Cubic AgSeF6 from first principles

AgSeF6 was modelled from AgTeF6 (C2/m) by replacing Te by Se.

Method
The geometry is from r2SCAN (our DFT code, 500 eV cutoff) under symmetry constraints. Values from the hybrid HSE06 (our DFT code) and PBEsol (our DFT code) follow a separate relaxation.

Computing times, on virtual CPUs of a shared AMD EPYC server
Method | k-points | One run
r2SCAN (our DFT code) | 8×8×8 | 29 s on 1 CPU
r2SCAN (VASP) | 8×8×8 | not given
PBEsol (our DFT code) | 8×8×8 | 16 s on 1 CPU
rSCAN (GPAW) | 8×8×8 | not given
MS1 (VASP) | 8×8×8 | not given
HSE06 (our DFT code) | 7×7×7 | 33 s on 6 CPUs
One run is the wall time to compute the 8-atom cell from scratch, at fixed geometry with those k-points, plus any analysis of its bands, orbitals and charges, which differs between methods.

HSE06 tends to make a metal's bands too wide and its moments too large, so a GGA is often nearer to measurement. The density of states is a broadened average over interpolated bands, and can be 20% or more from the value at the Fermi level itself.

Structure
The crystal is cubic (Fm-3m). Its primitive cell in fractional coordinates:
a, b, c = 5.863, 5.863, 5.863 Å; α, β, γ = 120°, 120°, 60°
F 0.2752 0.2752 0.2752
F 0.7248 0.7248 0.7248
F 0.7248 0.2752 0.7248
F 0.2752 0.7248 0.2752
F 0.7248 0.2752 0.2752
F 0.2752 0.7248 0.7248
Ag 0 0 0
Se 0.5 0.5 0.5

Properties
Formation energy (eV/atom): r2SCAN gives −1.553, HSE06 gives −1.450, PBEsol gives −1.488
Volume per atom (Å³): r2SCAN gives 17.81, HSE06 gives 18.61, PBEsol gives 17.66
Bulk modulus (GPa): HSE06 gives 30, PBEsol gives 52
Density of states at E_F (states/eV per atom): r2SCAN gives 0.16, HSE06 gives 0.18, PBEsol gives 0.15
Shear modulus (GPa): HSE06 gives 8, PBEsol gives 14
Highest phonon at Γ (cm⁻¹): r2SCAN gives 474, HSE06 gives 500, PBEsol gives 472

It has no band gap in r2SCAN, and the states at the Fermi level are mainly F p and Ag d. It has none in HSE06 either. Local-orbital LDA in the program SIESTA disagrees on the bulk modulus, giving 76 GPa.

Stability
At 0 K, r2SCAN finds no imaginary vibration at the zone centre, though local-orbital LDA in the program SIESTA finds it unstable, with imaginary vibration at the zone centre (down to 36i cm⁻¹).